Crystal record: Pd12InSn2 (I4/m)

This crystal was modelled from Ag4In (I4/m) by replacing 66.7% of the In by Sn in an ordered pattern, then replacing Ag by Pd.

How was it computed?
VASP relaxed the cell in r2SCAN, with PBE PAW potentials (Pd, In_d, Sn_d), a 500 eV cutoff, Gaussian smearing of 0.1 eV. A copy was also relaxed with PBEsol (VASP) and the machine-learned potential PET-OMAD-S.

Computing times, on virtual CPUs of a shared AMD EPYC server
Method | k-points | One run
r2SCAN (VASP) | 6×6×6 | 4.9 min on 16 CPUs
PBEsol (VASP) | 6×6×6 | 3.6 min on 4 CPUs
PET-OMAD-S | n/a | under 1 s on 1 CPU
One run is the wall time to compute the 15-atom cell from scratch, at fixed geometry with those k-points, plus any analysis of its bands, orbitals and charges, which differs between methods.

The density of states is a broadened average over interpolated bands, and can be 20% or more from the value at the Fermi level itself.

Where are the atoms?
The crystal is tetragonal (I4/m). Its primitive cell in extended XYZ format, in Å:
15
Lattice="-6.2591 0 0 0 -6.2591 0 3.1296 3.1296 6.0565" pbc="T T T"
Pd -3.754 -5.015 0.002
Pd -3.754 1.244 4.036
Pd -0.607 -1.88 2.019
Pd 0.607 -4.379 2.019
Pd -2.505 -1.244 0.002
Pd -2.505 -1.244 4.036
Pd -5.015 -2.505 0.002
Pd 1.244 -2.505 4.036
Pd -1.88 0.607 2.019
Pd -4.379 -0.607 2.019
Pd -1.244 -3.754 0.002
Pd -1.244 -3.754 4.036
Sn -3.13 -3.13 6.044
Sn 0 0 4.051
In -3.13 -3.13 2.019

What does the calculation predict?
Formation energy (eV/atom): r2SCAN gives −0.412, PBEsol gives −0.416, PET-OMAD-S gives −0.418
Volume per atom (Å³): r2SCAN gives 15.82, PBEsol gives 15.41, PET-OMAD-S gives 15.40
Bulk modulus (GPa): PET-OMAD-S gives 173
Density of states within 0.4 eV of E_F (states/eV per atom): r2SCAN gives 0.56, PBEsol gives 0.62

It has no band gap in r2SCAN, and the states at the Fermi level are mainly Pd d.

What is known of its stability?
At 0 K, PET-OMAD-S finds no imaginary vibration in a supercell of 60 atoms.